Ba3ZrRuSnO9 (Amm2)

Ba3ZrRuSnO9 was built from Ba3Ti2SnO9 (Cmmm; itself made from BaTiO3 by substitution) by replacing 50% of the Ti by Zr in an ordered pattern, then replacing Ti by Nb, then replacing Nb by Ru.

GPAW relaxed the cell in PBE, with GPAW's PBE PAW data sets, plane waves to 800 eV, Gaussian smearing of 0.1 eV. A copy was also relaxed with the machine-learned potential SevenNet-l3i5.

Computing times, on virtual CPUs of a shared server
Method | k-points | One run
PBE (GPAW) | 5×5×7 | 7.8 min on 8 CPUs
TPSS (VASP) | 5×5×7 | not given
SevenNet-l3i5 | n/a | under 1 s on 1 CPU
One run is the wall time to compute the 15-atom cell from scratch, at fixed geometry with those k-points, plus any analysis of its bands, orbitals and charges, which differs between methods.

The density of states is a broadened average over interpolated bands, and can be 20% or more from the value at the Fermi level itself. PBE often misses the gap of magnetic compounds like this one. The spins were started parallel, and another order may lie lower.

The crystal is orthorhombic, Amm2 (No. 38), with a = 4.150 Å, b = 5.865 Å, c = 17.583 Å. Its sites are O 4d (0, 0.257, 0.2521), 2b (1/2, 0, 0.1692), 4d (0, 0.251, 0.0833), 4d (0, 0.253, 0.4151), 2b (1/2, 0, 0.8332), 2b (1/2, 0, 0.4987); Zr 2a (0, 0, 0.1669); Ru 2a (0, 0, 0.8320); Sn 2a (0, 0, 0.4998); Ba 2b (1/2, 0, 0.6704), 2b (1/2, 0, 0.3350), 2b (1/2, 0, 0.9937).

Property | Method and value
Formation energy (eV/atom) | PBE gives −2.390, SevenNet-l3i5 gives −2.368
Spin moment per atom (μB) | PBE gives 0.14
Volume per atom (Å³) | PBE gives 14.27, SevenNet-l3i5 gives 14.54
Density of states within 0.4 eV of E_F (states/eV per atom) | PBE gives 0.21

It has no band gap in PBE, and the states at the Fermi level are mainly Ru d.

At 0 K, SevenNet-l3i5 finds it unstable, with imaginary vibration at the zone centre (down to 99i cm⁻¹).